Relaxed structures: Sr5N2Se2

Hydrostatic pressure was applied to Sr5N2Se2. The atoms and the lattice relaxed at each pressure.

Sr5N2Se2 (C2/m), at 2 GPa, relaxed in HSE06 (VASP):
{"group": "C2/m", "cell": {"a": 13.919, "b": 5.031, "c": 7.912, "beta": 124.32}, "sites": [["N", "4i", 0.1141, 0, 0.8116], ["Se", "4i", 0.1217, 0.5, 0.2835], ["Sr", "2a", 0, 0, 0], ["Sr", "4i", 0.1187, 0, 0.5058], ["Sr", "4i", 0.1509, 0.5, 0.9103]]}

Sr5N2Se2 (C2/m), at 2 GPa, relaxed in PBEsol (VASP):
{"group": "C2/m", "cell": {"a": 13.722, "b": 5.022, "c": 7.793, "beta": 124.01}, "sites": [["N", "4i", 0.1142, 0, 0.8123], ["Se", "4i", 0.1207, 0.5, 0.2831], ["Sr", "2a", 0, 0, 0], ["Sr", "4i", 0.1195, 0, 0.5048], ["Sr", "4i", 0.1512, 0.5, 0.9069]]}

Sr5N2Se2 (C2/m), at 2 GPa, relaxed in r2SCAN (VASP):
{"group": "C2/m", "cell": {"a": 13.902, "b": 5.059, "c": 7.885, "beta": 124.04}, "sites": [["N", "4i", 0.1148, 0, 0.813], ["Se", "4i", 0.1213, 0.5, 0.2842], ["Sr", "2a", 0, 0, 0], ["Sr", "4i", 0.1192, 0, 0.5055], ["Sr", "4i", 0.1513, 0.5, 0.9099]]}

Sr5N2Se2 (C2/m), at 4 GPa, relaxed in HSE06 (VASP):
{"group": "C2/m", "cell": {"a": 13.669, "b": 5.03, "c": 7.73, "beta": 123.77}, "sites": [["N", "4i", 0.1152, 0, 0.8146], ["Se", "4i", 0.1209, 0.5, 0.2858], ["Sr", "2a", 0, 0, 0], ["Sr", "4i", 0.1194, 0, 0.5052], ["Sr", "4i", 0.1518, 0.5, 0.9065]]}

Sr5N2Se2 (C2/m), at 4 GPa, relaxed in PBEsol (VASP):
{"group": "C2/m", "cell": {"a": 13.463, "b": 5.028, "c": 7.595, "beta": 123.36}, "sites": [["N", "4i", 0.1158, 0, 0.8157], ["Se", "4i", 0.1196, 0.5, 0.2853], ["Sr", "2a", 0, 0, 0], ["Sr", "4i", 0.1203, 0, 0.5039], ["Sr", "4i", 0.1523, 0.5, 0.9015]]}

Sr5N2Se2 (C2/m), at 4 GPa, relaxed in r2SCAN (VASP):
{"group": "C2/m", "cell": {"a": 13.644, "b": 5.064, "c": 7.688, "beta": 123.43}, "sites": [["N", "4i", 0.1162, 0, 0.8163], ["Se", "4i", 0.1204, 0.5, 0.2868], ["Sr", "2a", 0, 0, 0], ["Sr", "4i", 0.1199, 0, 0.5047], ["Sr", "4i", 0.1522, 0.5, 0.9052]]}

Sr5N2Se2 (C2/m), at 6 GPa, relaxed in HSE06 (VASP):
{"group": "C2/m", "cell": {"a": 13.452, "b": 5.029, "c": 7.568, "beta": 123.26}, "sites": [["N", "4i", 0.1164, 0, 0.8171], ["Se", "4i", 0.1202, 0.5, 0.2876], ["Sr", "2a", 0, 0, 0], ["Sr", "4i", 0.12, 0, 0.5043], ["Sr", "4i", 0.1526, 0.5, 0.9019]]}

Sr5N2Se2 (C2/m), at 6 GPa, relaxed in PBEsol (VASP):
{"group": "C2/m", "cell": {"a": 13.245, "b": 5.033, "c": 7.42, "beta": 122.81}, "sites": [["N", "4i", 0.1173, 0, 0.8185], ["Se", "4i", 0.1186, 0.5, 0.287], ["Sr", "2a", 0, 0, 0], ["Sr", "4i", 0.121, 0, 0.5027], ["Sr", "4i", 0.1532, 0.5, 0.8951]]}

Sr5N2Se2 (C2/m), at 6 GPa, relaxed in r2SCAN (VASP):
{"group": "C2/m", "cell": {"a": 13.423, "b": 5.072, "c": 7.508, "beta": 122.89}, "sites": [["N", "4i", 0.1177, 0, 0.8194], ["Se", "4i", 0.1194, 0.5, 0.2891], ["Sr", "2a", 0, 0, 0], ["Sr", "4i", 0.1207, 0, 0.5039], ["Sr", "4i", 0.153, 0.5, 0.8994]]}

Sr5N2Se2 (C2/m), at 8 GPa, relaxed in HSE06 (VASP):
{"group": "C2/m", "cell": {"a": 13.261, "b": 5.034, "c": 7.412, "beta": 122.83}, "sites": [["N", "4i", 0.1177, 0, 0.8197], ["Se", "4i", 0.1193, 0.5, 0.2895], ["Sr", "2a", 0, 0, 0], ["Sr", "4i", 0.1206, 0, 0.5034], ["Sr", "4i", 0.1532, 0.5, 0.8963]]}

Sr5N2Se2 (C2/m), at 8 GPa, relaxed in PBEsol (VASP):
{"group": "C2/m", "cell": {"a": 13.059, "b": 5.035, "c": 7.266, "beta": 122.36}, "sites": [["N", "4i", 0.1189, 0, 0.821], ["Se", "4i", 0.1177, 0.5, 0.2884], ["Sr", "2a", 0, 0, 0], ["Sr", "4i", 0.1216, 0, 0.5014], ["Sr", "4i", 0.154, 0.5, 0.8882]]}

Sr5N2Se2 (C2/m), at 8 GPa, relaxed in r2SCAN (VASP):
{"group": "C2/m", "cell": {"a": 13.231, "b": 5.079, "c": 7.344, "beta": 122.41}, "sites": [["N", "4i", 0.1193, 0, 0.8223], ["Se", "4i", 0.1185, 0.5, 0.2912], ["Sr", "2a", 0, 0, 0], ["Sr", "4i", 0.1214, 0, 0.5029], ["Sr", "4i", 0.1537, 0.5, 0.8926]]}
